Relaxed structures: InAl2F9

Hydrostatic pressure was applied to InAl2F9. The atoms and the lattice relaxed at each pressure.

InAl2F9 (P4/mmm), at 1.5 GPa, relaxed in PBEsol (Quantum ESPRESSO):
{"group": "P4/mmm", "cell": {"a": 3.83, "c": 11.274}, "sites": [["Al", "2g", 0, 0, 0.3425], ["F", "1b", 0, 0, 0.5], ["F", "2f", 0, 0.5, 0], ["F", "2g", 0, 0, 0.1857], ["F", "4i", 0, 0.5, 0.3427], ["In", "1a", 0, 0, 0]]}

InAl2F9 (P4/mmm), at 3 GPa, relaxed in PBEsol (Quantum ESPRESSO):
{"group": "P4/mmm", "cell": {"a": 3.814, "c": 11.227}, "sites": [["Al", "2g", 0, 0, 0.3425], ["F", "1b", 0, 0, 0.5], ["F", "2f", 0, 0.5, 0], ["F", "2g", 0, 0, 0.1856], ["F", "4i", 0, 0.5, 0.3427], ["In", "1a", 0, 0, 0]]}

InAl2F9 (P4/mmm), at 6 GPa, relaxed in PBEsol (Quantum ESPRESSO):
{"group": "P4/mmm", "cell": {"a": 3.785, "c": 11.143}, "sites": [["Al", "2g", 0, 0, 0.3424], ["F", "1b", 0, 0, 0.5], ["F", "2f", 0, 0.5, 0], ["F", "2g", 0, 0, 0.1854], ["F", "4i", 0, 0.5, 0.3427], ["In", "1a", 0, 0, 0]]}
